Relaxed structures: SrMn2O3

In SrMn2O3, every Mn atom was replaced by Fe or Cd. Each began in the structure of SrMn2O3, and the atoms and the lattice relaxed within its symmetry.

SrMn2O3 (Cmmm), spin-polarized, unstable to distortion according to a learned potential, relaxed in PBEsol (VASP):
{"group": "Cmmm", "cell": {"a": 3.892, "b": 11.593, "c": 3.47}, "sites": [["Mn", "4i", 0, 0.3355, 0], ["O", "2b", 0, 0.5, 0], ["O", "4i", 0, 0.1694, 0], ["Sr", "2d", 0, 0, 0.5]]}

SrCd2O3 (Cmmm), held on the lattice of SrMn2O3, relaxed in PBEsol (VASP):
{"group": "Cmmm", "cell": {"a": 3.892, "b": 11.593, "c": 3.47}, "sites": [["Cd", "4i", 0, 0.3263, 0], ["O", "2b", 0, 0.5, 0], ["O", "4i", 0, 0.142, 0], ["Sr", "2d", 0, 0, 0.5]]}
